Crystal record: V12Cu3Ni (I4/mmm)

This crystal was modelled from Ti3Cu (P4/mmm) by replacing 25% of the Cu by Ni in an ordered pattern, then replacing Ti by V.

Method
r2SCAN: meta-GGA DFT, gave the structure
HSE06: hybrid DFT, relaxed for itself
PBEsol: plane-wave DFT, relaxed for itself
MACE-MPA-0: machine-learned potential, relaxed for itself

Computing times, on virtual CPUs of a shared AMD EPYC server
Method | k-points | One run
r2SCAN | 6×6×6 | 98 s on 1 CPU
PBEsol | 6×6×6 | 56 s on 1 CPU
r2SCAN+rVV10 | 6×6×6 | 96 s on 2 CPUs
HSE06 | 6×6×6 | 72 s on 12 CPUs
HSE12s | 6×6×6 | 2.8 min on 12 CPUs
MACE-MPA-0 | n/a | under 1 s on 1 CPU
One run is the wall time to compute the 16-atom cell from scratch, at fixed geometry with those k-points, plus any analysis of its bands, orbitals and charges, which differs between methods.

The cell's proportions changed by 31% as it relaxed. A machine-learned potential finds that this structure, once disturbed, distorts and gains at least 40 meV per atom. The properties listed below are for a state with no moment on Ni. HSE06 tends to make a metal's bands too wide and its moments too large, so a GGA is often nearer to measurement. The density of states is a broadened average over interpolated bands, and can be 20% or more from the value at the Fermi level itself.

Properties
Formation energy (eV/atom): r2SCAN gives 0.017, HSE06 gives 0.038, PBEsol gives 0.021, MACE-MPA-0 gives 0.043
Volume per atom (Å³): r2SCAN gives 12.71, HSE06 gives 12.63, PBEsol gives 12.46, MACE-MPA-0 gives 12.99
Density of states within 0.4 eV of E_F (states/eV per atom): r2SCAN gives 1.03, HSE06 gives 0.79, PBEsol gives 1.07
Highest phonon at Γ (cm⁻¹): PBEsol gives 342, MACE-MPA-0 gives 272

It has no band gap in r2SCAN, and the states at the Fermi level are mainly V d. It has none in HSE06 or HSE12s either.

Stability
At 0 K, PBEsol finds it unstable against strain.

Structure
data_V12Cu3Ni
_symmetry_space_group_name_H-M 'I4/mmm'
_symmetry_Int_Tables_number 139
_cell_length_a 4.953
_cell_length_b 4.953
_cell_length_c 16.584
_cell_angle_alpha 90
_cell_angle_beta 90
_cell_angle_gamma 90
loop_
_atom_site_label
_atom_site_fract_x
_atom_site_fract_y
_atom_site_fract_z
V1 0 0 0.2504
V2 0 0.5 0.25
V3 0.2488 0.2488 0.1195
Ni1 0 0 0
Cu1 0 0.5 0
Cu2 0 0 0.5